Hexagonal CoIrSi from first principles

This crystal was modelled from CoPdSi (P63/mmc; itself made from Co2Ge by substitution) by replacing Pd by Ir.

VASP relaxed the cell in r2SCAN, with PBE PAW potentials (Si, Co, Ir), a 450 eV cutoff, Gaussian smearing of 0.1 eV. A copy was also relaxed with PBEsol (VASP) and the machine-learned potential SevenNet-l3i5.

Computing times, on virtual CPUs of a shared Intel Xeon server
Method | k-points | One run
r2SCAN (VASP) | 11×11×7 | 3.7 min on 1 CPU
PBEsol (VASP) | 11×11×7 | 47 s on 1 CPU
revTPSS (VASP) | 11×11×7 | 5.1 min on 1 CPU
SevenNet-l3i5 | n/a | under 1 s on 1 CPU
One run is the wall time to compute the 6-atom cell from scratch, at fixed geometry with those k-points, plus any analysis of its bands, orbitals and charges, which differs between methods.

A machine-learned potential finds that this structure, once disturbed, distorts and gains at least 113 meV per atom. The properties listed below are for a state with no moment on Co. The density of states is a broadened average over interpolated bands, and can be 20% or more from the value at the Fermi level itself.

data_CoIrSi
_symmetry_space_group_name_H-M 'P63/mmc'
_symmetry_Int_Tables_number 194
_cell_length_a 3.939
_cell_length_b 3.939
_cell_length_c 5.332
_cell_angle_alpha 90
_cell_angle_beta 90
_cell_angle_gamma 120
loop_
_atom_site_label
_atom_site_fract_x
_atom_site_fract_y
_atom_site_fract_z
Si1 0.3333 0.6667 0.25
Co1 0.6667 0.3333 0.25
Ir1 0 0 0

Formation energy (eV/atom): r2SCAN gives −0.305, PBEsol gives −0.452, SevenNet-l3i5 gives −0.370
Volume per atom (Å³): r2SCAN gives 11.94, PBEsol gives 11.86, SevenNet-l3i5 gives 12.37
Bulk modulus (GPa): SevenNet-l3i5 gives 280
Density of states at E_F (states/eV per atom): r2SCAN gives 0.62, PBEsol gives 0.67

It has no band gap in r2SCAN, and the states at the Fermi level are mainly Co d and Ir d.

At 0 K, SevenNet-l3i5 finds it unstable, with imaginary vibration at the zone centre (down to 87i cm⁻¹).